Relaxed structures: Ag5CuSn2

A uniaxial stress strained Ag5CuSn2 along [100]. Positive strain is tensile. Indices refer to the conventional cell of the ordered crystal (Pmm2). The atoms and the rest of the lattice relaxed, so that the only stress is the imposed one.

Ag5CuSn2 (Pmm2), relaxed in r2SCAN:
{"group": "Pmm2", "cell": {"a": 4.719, "b": 5.897, "c": 5.198}, "sites": [["Ag", "1b", 0, 0.5, 0.3211], ["Ag", "2g", 0, 0.244, 0.8373], ["Ag", "2h", 0.5, 0.2429, 0.1576], ["Cu", "1c", 0.5, 0, 0.6686], ["Sn", "1a", 0, 0, 0.3534], ["Sn", "1d", 0.5, 0.5, 0.667]]}

Ag5CuSn2 (Pmm2), -3% uniaxial strain along [100], relaxed in r2SCAN:
{"group": "Pmm2", "cell": {"a": 4.577, "b": 5.992, "c": 5.249}, "sites": [["Ag", "1b", 0, 0.5, 0.3187], ["Ag", "2g", 0, 0.2417, 0.8354], ["Ag", "2h", 0.5, 0.242, 0.1584], ["Cu", "1c", 0.5, 0, 0.6687], ["Sn", "1a", 0, 0, 0.3562], ["Sn", "1d", 0.5, 0.5, 0.6688]]}

Ag5CuSn2 (Pmm2), -3% uniaxial strain along [100], relaxed in PBE:
{"group": "Pmm2", "cell": {"a": 4.642, "b": 6.024, "c": 5.32}, "sites": [["Ag", "1b", 0, 0.5, 0.317], ["Ag", "2g", 0, 0.243, 0.8355], ["Ag", "2h", 0.5, 0.2424, 0.1577], ["Cu", "1c", 0.5, 0, 0.6755], ["Sn", "1a", 0, 0, 0.3574], ["Sn", "1d", 0.5, 0.5, 0.6637]]}

Ag5CuSn2 (Pmm2), -1.5% uniaxial strain along [100], relaxed in r2SCAN:
{"group": "Pmm2", "cell": {"a": 4.648, "b": 5.943, "c": 5.222}, "sites": [["Ag", "1b", 0, 0.5, 0.3199], ["Ag", "2g", 0, 0.2429, 0.8364], ["Ag", "2h", 0.5, 0.2425, 0.1579], ["Cu", "1c", 0.5, 0, 0.6687], ["Sn", "1a", 0, 0, 0.3549], ["Sn", "1d", 0.5, 0.5, 0.6677]]}

Ag5CuSn2 (Pmm2), -1.5% uniaxial strain along [100], relaxed in PBE:
{"group": "Pmm2", "cell": {"a": 4.714, "b": 5.976, "c": 5.293}, "sites": [["Ag", "1b", 0, 0.5, 0.3183], ["Ag", "2g", 0, 0.2441, 0.8365], ["Ag", "2h", 0.5, 0.243, 0.1572], ["Cu", "1c", 0.5, 0, 0.6755], ["Sn", "1a", 0, 0, 0.3559], ["Sn", "1d", 0.5, 0.5, 0.6629]]}

Ag5CuSn2 (Pmm2), +1.5% uniaxial strain along [100], relaxed in r2SCAN:
{"group": "Pmm2", "cell": {"a": 4.789, "b": 5.857, "c": 5.175}, "sites": [["Ag", "1b", 0, 0.5, 0.3225], ["Ag", "2g", 0, 0.245, 0.8381], ["Ag", "2h", 0.5, 0.2433, 0.1574], ["Cu", "1c", 0.5, 0, 0.6679], ["Sn", "1a", 0, 0, 0.352], ["Sn", "1d", 0.5, 0.5, 0.6666]]}

Ag5CuSn2 (Pmm2), +1.5% uniaxial strain along [100], relaxed in PBE:
{"group": "Pmm2", "cell": {"a": 4.857, "b": 5.899, "c": 5.234}, "sites": [["Ag", "1b", 0, 0.5, 0.3217], ["Ag", "2g", 0, 0.2458, 0.8381], ["Ag", "2h", 0.5, 0.2436, 0.1568], ["Cu", "1c", 0.5, 0, 0.6731], ["Sn", "1a", 0, 0, 0.3528], ["Sn", "1d", 0.5, 0.5, 0.6624]]}

Ag5CuSn2 (Pmm2), +3% uniaxial strain along [100], relaxed in r2SCAN:
{"group": "Pmm2", "cell": {"a": 4.86, "b": 5.831, "c": 5.142}, "sites": [["Ag", "1b", 0, 0.5, 0.3243], ["Ag", "2g", 0, 0.2459, 0.8387], ["Ag", "2h", 0.5, 0.2433, 0.1575], ["Cu", "1c", 0.5, 0, 0.6662], ["Sn", "1a", 0, 0, 0.3504], ["Sn", "1d", 0.5, 0.5, 0.6668]]}

Ag5CuSn2 (Pmm2), +3% uniaxial strain along [100], relaxed in PBE:
{"group": "Pmm2", "cell": {"a": 4.929, "b": 5.883, "c": 5.193}, "sites": [["Ag", "1b", 0, 0.5, 0.324], ["Ag", "2g", 0, 0.2466, 0.8386], ["Ag", "2h", 0.5, 0.2435, 0.1572], ["Cu", "1c", 0.5, 0, 0.6703], ["Sn", "1a", 0, 0, 0.3508], ["Sn", "1d", 0.5, 0.5, 0.6633]]}

Ag5CuSn2 (Pmm2), +3% uniaxial strain along [100], other dimensions held, relaxed in r2SCAN:
{"group": "Pmm2", "cell": {"a": 4.86, "b": 5.896, "c": 5.199}, "sites": [["Ag", "1b", 0, 0.5, 0.3222], ["Ag", "2g", 0, 0.2453, 0.8387], ["Ag", "2h", 0.5, 0.243, 0.1569], ["Cu", "1c", 0.5, 0, 0.6678], ["Sn", "1a", 0, 0, 0.3521], ["Sn", "1d", 0.5, 0.5, 0.6667]]}

Ag5CuSn2 (Pmm2), +3% uniaxial strain along [100], other dimensions held, relaxed in PBE:
{"group": "Pmm2", "cell": {"a": 4.929, "b": 5.931, "c": 5.267}, "sites": [["Ag", "1b", 0, 0.5, 0.3211], ["Ag", "2g", 0, 0.2462, 0.8386], ["Ag", "2h", 0.5, 0.2435, 0.1562], ["Cu", "1c", 0.5, 0, 0.6742], ["Sn", "1a", 0, 0, 0.3532], ["Sn", "1d", 0.5, 0.5, 0.6619]]}
